Relaxed structures: KAgBrI

In KAgBrI at 1.5 GPa, every Ag atom was replaced by Li, Cu, In or Au. Each began in the structure of KAgBrI, and the atoms and the lattice relaxed at 1.5 GPa within its symmetry.

KLiBrI (R3m), at 1.5 GPa, relaxed in PBE (GPAW):
{"group": "R3m", "cell": {"a": 4.311, "c": 22.217}, "sites": [["Br", "3a", 0, 0, 0.2632], ["I", "3a", 0, 0, 0.7343], ["K", "3a", 0, 0, 0.5062], ["Li", "3a", 0, 0, 0.9962]]}

KCuBrI (R3m), at 1.5 GPa, relaxed in PBE (GPAW) (doubtful):
{"group": "R3m", "cell": {"a": 4.345, "c": 21.592}, "sites": [["Br", "3a", 0, 0, 0.2571], ["Cu", "3a", 0, 0, 0.0137], ["I", "3a", 0, 0, 0.7234], ["K", "3a", 0, 0, 0.5057]]}

KInBrI (R3m), at 1.5 GPa, relaxed in PBE (GPAW):
{"group": "R3m", "cell": {"a": 4.738, "c": 23.336}, "sites": [["Br", "3a", 0, 0, 0.2482], ["I", "3a", 0, 0, 0.7494], ["In", "3a", 0, 0, 0.995], ["K", "3a", 0, 0, 0.5074]]}

KAuBrI (R3m), at 1.5 GPa, relaxed in PBE (GPAW) (doubtful):
{"group": "R3m", "cell": {"a": 4.742, "c": 20.138}, "sites": [["Au", "3a", 0, 0, 0.0288], ["Br", "3a", 0, 0, 0.2451], ["I", "3a", 0, 0, 0.7182], ["K", "3a", 0, 0, 0.5079]]}
